Relaxed structures: ScVAu4

In ScVAu4, one Au atom in 16 (next to 5 Au, 4 Sc and 1 V) was replaced by Ni, Zn or Ag. All runs used one cell of 24 atoms, in which the atoms and the lattice relaxed.

ScVAu4 (P4/mmm), spin-polarized, relaxed in HSE06:
{"group": "P4/mmm", "cell": {"a": 3.485, "c": 8.761}, "sites": [["Au", "2g", 0, 0, 0.3405], ["Au", "2h", 0.5, 0.5, 0.1658], ["Sc", "1a", 0, 0, 0], ["V", "1d", 0.5, 0.5, 0.5]]}

Ni substituting for Au (next to 5 Au, 4 Sc and 1 V) in ScVAu4 (P4/mmm), 1 in 16, spin-polarized, relaxed in r2SCAN:
{"group": "I4mm", "cell": {"a": 6.916, "c": 17.195}, "sites": [["Au", "2a", 0, 0, 0.1688], ["Au", "2a", 0, 0, 0.6687], ["Au", "2a", 0, 0, 0.837], ["Au", "4b", 0, 0.5, 0.1657], ["Au", "4b", 0, 0.5, 0.3341], ["Au", "8c", 0.2385, 0.2385, 0.4189], ["Au", "8c", 0.2492, 0.2492, 0.5785], ["Ni", "2a", 0, 0, 0.3325], ["Sc", "8c", 0.2454, 0.2454, 0.2517], ["V", "2a", 0, 0, 0.4995], ["V", "2a", 0, 0, 0.9985], ["V", "4b", 0, 0.5, 0.4995]]}

Ni substituting for Au (next to 5 Au, 4 Sc and 1 V) in ScVAu4 (P4/mmm), 1 in 16, spin-polarized, relaxed in PBEsol:
{"group": "I4mm", "cell": {"a": 6.83, "c": 17.032}, "sites": [["Au", "2a", 0, 0, 0.1683], ["Au", "2a", 0, 0, 0.6669], ["Au", "2a", 0, 0, 0.8368], ["Au", "4b", 0, 0.5, 0.1651], ["Au", "4b", 0, 0.5, 0.3348], ["Au", "8c", 0.2404, 0.2404, 0.419], ["Au", "8c", 0.2492, 0.2492, 0.0785], ["Ni", "2a", 0, 0, 0.3343], ["Sc", "8c", 0.2456, 0.2456, 0.2518], ["V", "2a", 0, 0, 0.499], ["V", "2a", 0, 0, 0.9983], ["V", "4b", 0, 0.5, 0.4995]]}

Zn substituting for Au (next to 5 Au, 4 Sc and 1 V) in ScVAu4 (P4/mmm), 1 in 16, spin-polarized, relaxed in r2SCAN:
{"group": "I4mm", "cell": {"a": 6.95, "c": 17.224}, "sites": [["Au", "2a", 0, 0, 0.1716], ["Au", "2a", 0, 0, 0.6678], ["Au", "2a", 0, 0, 0.8377], ["Au", "4b", 0, 0.5, 0.1644], ["Au", "4b", 0, 0.5, 0.3327], ["Au", "8c", 0.24, 0.24, 0.4185], ["Au", "8c", 0.2484, 0.2484, 0.0786], ["Sc", "8c", 0.2483, 0.2483, 0.7493], ["V", "2a", 0, 0, 0.5046], ["V", "2a", 0, 0, 0.9988], ["V", "4b", 0, 0.5, 0.499], ["Zn", "2a", 0, 0, 0.342]]}

Zn substituting for Au (next to 5 Au, 4 Sc and 1 V) in ScVAu4 (P4/mmm), 1 in 16, spin-polarized, relaxed in PBEsol:
{"group": "I4mm", "cell": {"a": 6.866, "c": 17.045}, "sites": [["Au", "2a", 0, 0, 0.171], ["Au", "2a", 0, 0, 0.6652], ["Au", "2a", 0, 0, 0.8372], ["Au", "4b", 0, 0.5, 0.164], ["Au", "4b", 0, 0.5, 0.3337], ["Au", "8c", 0.242, 0.242, 0.4187], ["Au", "8c", 0.2464, 0.2464, 0.0787], ["Sc", "8c", 0.2479, 0.2479, 0.7493], ["V", "2a", 0, 0, 0.5046], ["V", "2a", 0, 0, 0.9983], ["V", "4b", 0, 0.5, 0.4993], ["Zn", "2a", 0, 0, 0.3426]]}

Zn substituting for Au (next to 5 Au, 4 Sc and 1 V) in ScVAu4 (P4/mmm), 1 in 16, spin-polarized, relaxed in HSE06 (doubtful: the cells may be in different spin or electronic states, so their differences needn't come from the stated change):
{"group": "I4mm", "cell": {"a": 6.939, "c": 17.408}, "sites": [["Au", "2a", 0, 0, 0.1714], ["Au", "2a", 0, 0, 0.6691], ["Au", "2a", 0, 0, 0.8371], ["Au", "4b", 0, 0.5, 0.165], ["Au", "4b", 0, 0.5, 0.3323], ["Au", "8c", 0.2388, 0.2388, 0.4186], ["Au", "8c", 0.2489, 0.2489, 0.5788], ["Sc", "8c", 0.2481, 0.2481, 0.7491], ["V", "2a", 0, 0, 0.5043], ["V", "2a", 0, 0, 0.9989], ["V", "4b", 0, 0.5, 0.4992], ["Zn", "2a", 0, 0, 0.3402]]}

Ag substituting for Au (next to 5 Au, 4 Sc and 1 V) in ScVAu4 (P4/mmm), 1 in 16, spin-polarized, relaxed in r2SCAN:
{"group": "I4mm", "cell": {"a": 6.957, "c": 17.282}, "sites": [["Ag", "2a", 0, 0, 0.3361], ["Au", "2a", 0, 0, 0.1684], ["Au", "2a", 0, 0, 0.6669], ["Au", "2a", 0, 0, 0.8358], ["Au", "4b", 0, 0.5, 0.1652], ["Au", "4b", 0, 0.5, 0.3336], ["Au", "8c", 0.2467, 0.2467, 0.4203], ["Au", "8c", 0.2499, 0.2499, 0.5791], ["Sc", "8c", 0.2485, 0.2485, 0.7492], ["V", "2a", 0, 0, 0.5023], ["V", "2a", 0, 0, 0.9999], ["V", "4b", 0, 0.5, 0.4994]]}

Ag substituting for Au (next to 5 Au, 4 Sc and 1 V) in ScVAu4 (P4/mmm), 1 in 16, spin-polarized, relaxed in PBEsol:
{"group": "I4mm", "cell": {"a": 6.869, "c": 17.108}, "sites": [["Ag", "2a", 0, 0, 0.3371], ["Au", "2a", 0, 0, 0.168], ["Au", "2a", 0, 0, 0.6647], ["Au", "2a", 0, 0, 0.8355], ["Au", "4b", 0, 0.5, 0.1646], ["Au", "4b", 0, 0.5, 0.3346], ["Au", "8c", 0.2481, 0.2481, 0.4204], ["Au", "8c", 0.2482, 0.2482, 0.0791], ["Sc", "8c", 0.2486, 0.2486, 0.7494], ["V", "2a", 0, 0, 0.5022], ["V", "2a", 0, 0, 0.9996], ["V", "4b", 0, 0.5, 0.4996]]}

Ag substituting for Au (next to 5 Au, 4 Sc and 1 V) in ScVAu4 (P4/mmm), 1 in 16, spin-polarized, relaxed in HSE06 (doubtful: the cells may be in different spin or electronic states, so their differences needn't come from the stated change):
{"group": "I4mm", "cell": {"a": 6.945, "c": 17.473}, "sites": [["Ag", "2a", 0, 0, 0.3343], ["Au", "2a", 0, 0, 0.1681], ["Au", "2a", 0, 0, 0.669], ["Au", "2a", 0, 0, 0.8356], ["Au", "4b", 0, 0.5, 0.1657], ["Au", "4b", 0, 0.5, 0.3332], ["Au", "8c", 0.2453, 0.2453, 0.4205], ["Au", "8c", 0.2472, 0.2472, 0.579], ["Sc", "8c", 0.2488, 0.2488, 0.7491], ["V", "2a", 0, 0, 0.0001], ["V", "2a", 0, 0, 0.5016], ["V", "4b", 0, 0.5, 0.4994]]}
